Relaxed structures: In2TeSe

In a sheet of In2TeSe, a fraction x of the Se atoms was replaced by S. Every composition used one cell of 12 atoms with 3 of these sites, and the atoms and the in-plane lattice relaxed.

A sheet of In6Te3Se2S, relaxed in r2SCAN (VASP):
12
Lattice="10.9758 -0.0044 0 -0.7898 4.0926 0 0 0 18.7029" pbc="T T F"
Te 2.379 0.459 6.476
Se 9.334 1.801 6.744
S 5.551 3.194 6.874
In 3.257 2.751 7.901
In 10.131 4.078 7.924
In 7.005 1.352 7.952
In 6.979 1.347 10.748
In 3.209 2.742 10.689
In 10.179 4.087 10.726
Se 5.481 3.18 11.969
Te 2.403 0.464 12.146
Te 9.364 1.807 12.187

A sheet of In6Te3Se2S, relaxed in PBEsol (VASP):
12
Lattice="10.8629 -0.0042 0 -0.7815 4.05 0 0 0 18.7029" pbc="T T F"
Te 2.356 0.455 6.482
Se 9.236 1.782 6.731
S 5.494 3.161 6.862
In 3.227 2.723 7.919
In 10.026 4.035 7.93
In 6.93 1.337 7.965
In 6.907 1.333 10.74
In 3.178 2.714 10.684
In 10.074 4.044 10.705
Se 5.427 3.148 11.986
Te 2.372 0.458 12.147
Te 9.273 1.789 12.184

A sheet of In6Te3SeS2, relaxed in r2SCAN (VASP):
12
Lattice="10.8827 -0.0098 0 -0.7851 4.0683 0 0 0 18.6606" pbc="T T F"
Te 2.283 0.441 6.447
Se 5.534 3.178 6.657
S 9.293 1.793 6.928
In 7.006 1.352 7.934
In 3.19 2.726 7.856
In 10.01 4.042 7.969
In 3.212 2.73 10.646
In 6.904 1.332 10.726
In 10.079 4.055 10.772
S 5.435 3.159 11.77
Te 2.428 0.469 12.138
Te 9.245 1.784 12.239

A sheet of In6Te3SeS2, relaxed in PBEsol (VASP):
12
Lattice="10.7709 -0.0089 0 -0.7767 4.025 0 0 0 18.6606" pbc="T T F"
Te 2.259 0.436 6.452
Se 5.475 3.144 6.647
S 9.197 1.775 6.911
In 6.932 1.338 7.946
In 3.159 2.697 7.874
In 9.904 3.999 7.976
In 3.182 2.701 10.64
In 6.834 1.319 10.718
In 9.977 4.013 10.752
S 5.382 3.126 11.788
Te 2.398 0.463 12.14
Te 9.156 1.767 12.236

A sheet of In2TeS, relaxed in r2SCAN (VASP):
12
Lattice="10.8132 -0.0105 0 -0.7803 4.0437 0 0 0 18.6182" pbc="T T F"
Te 2.303 0.444 6.403
S 5.498 3.158 6.788
S 9.204 1.776 6.87
In 3.208 2.716 7.832
In 6.929 1.337 7.906
In 9.946 4.016 7.91
In 3.191 2.713 10.62
In 6.852 1.322 10.699
In 10.016 4.03 10.716
S 5.399 3.139 11.764
Te 2.404 0.464 12.117
Te 9.191 1.774 12.201

A sheet of In2TeS, relaxed in PBEsol (VASP):
12
Lattice="10.7015 -0.0097 0 -0.772 4.0006 0 0 0 18.6182" pbc="T T F"
Te 2.28 0.44 6.408
S 5.442 3.125 6.776
S 9.108 1.758 6.855
In 3.179 2.688 7.849
In 6.855 1.323 7.918
In 9.842 3.974 7.916
In 3.16 2.685 10.614
In 6.78 1.308 10.692
In 9.912 3.988 10.696
S 5.345 3.106 11.784
Te 2.373 0.458 12.118
Te 9.101 1.756 12.198
